Relaxed structures: InGaAl2O6

One point defect at a time was put into InGaAl2O6: Al vacancy (site 1 of 2); Al vacancy (site 2 of 2); Ga vacancy. The perfect cell has 40 atoms. Its lattice was held, and the atoms relaxed.

A neutral Al vacancy (site 1 of 2) in InGaAl2O6 (R3), 40-atom cell, spin-polarized, relaxed in PBEsol (VASP):
{"group": "R3", "cell": {"a": 10.016, "c": 13.562}, "sites": [["Al", "3a", 0, 0, 0.6526], ["Al", "9b", 0.0045, 0.4957, 0.6508], ["Al", "9b", 0.1621, 0.8285, 0.6783], ["Ga", "3a", 0, 0, 0.8588], ["Ga", "9b", 0.1679, 0.8273, 0.2003], ["In", "3a", 0, 0, 0.1624], ["In", "9b", 0.0014, 0.4968, 0.1317], ["O", "9b", 0.0022, 0.3095, 0.0733], ["O", "9b", 0.0107, 0.8211, 0.0783], ["O", "9b", 0.0119, 0.6726, 0.5915], ["O", "9b", 0.0178, 0.1748, 0.587], ["O", "9b", 0.0186, 0.8631, 0.7447], ["O", "9b", 0.1594, 0.49, 0.9175], ["O", "9b", 0.1688, 0.7125, 0.0858], ["O", "9b", 0.1695, 0.4884, 0.5872]]}

A neutral Ga vacancy in InGaAl2O6 (R3), 40-atom cell, spin-polarized, relaxed in PBEsol (VASP):
{"group": "R3", "cell": {"a": 10.016, "c": 13.562}, "sites": [["Al", "3a", 0, 0, 0.3517], ["Al", "3a", 0, 0, 0.6568], ["Al", "9b", 0.1656, 0.3386, 0.6799], ["Al", "9b", 0.1671, 0.8282, 0.9861], ["Ga", "9b", 0.1678, 0.336, 0.193], ["In", "3a", 0, 0, 0.1371], ["In", "9b", 0.1752, 0.8218, 0.47], ["O", "9b", 0.0011, 0.1549, 0.258], ["O", "9b", 0.0087, 0.1752, 0.5881], ["O", "9b", 0.0111, 0.8154, 0.0767], ["O", "9b", 0.0112, 0.6734, 0.5867], ["O", "9b", 0.0139, 0.3157, 0.0837], ["O", "9b", 0.0278, 0.8635, 0.7362], ["O", "9b", 0.1457, 0.4727, 0.5926], ["O", "9b", 0.1776, 0.1536, 0.4137]]}
